Relaxed structures: In2GaAlO6

One point defect at a time was put into In2GaAlO6: O vacancy (next to 1 Ga and 3 In); In vacancy; Ga-on-In antisite. The perfect cell has 30 atoms. Its lattice was held, and the atoms relaxed.

A neutral In vacancy in In2GaAlO6 (P-6m2), 30-atom cell, spin-polarized, relaxed in PBEsol (VASP):
{"group": "P31m", "cell": {"a": 5.705, "c": 11.985}, "sites": [["Al", "3c", 0, 0.6685, 0.5015], ["Ga", "3c", 0, 0.3334, 0.0001], ["In", "1a", 0, 0, 0.7432], ["In", "2b", "1/3", "2/3", 0.2539], ["In", "2b", "1/3", "2/3", 0.751], ["O", "1a", 0, 0, 0.0018], ["O", "1a", 0, 0, 0.5001], ["O", "2b", "1/3", "2/3", 0.508], ["O", "2b", "1/3", "2/3", 0.9856], ["O", "3c", 0, 0.3268, 0.833], ["O", "3c", 0, 0.372, 0.1575], ["O", "3c", 0, 0.6237, 0.3525], ["O", "3c", 0, 0.6641, 0.6566]]}
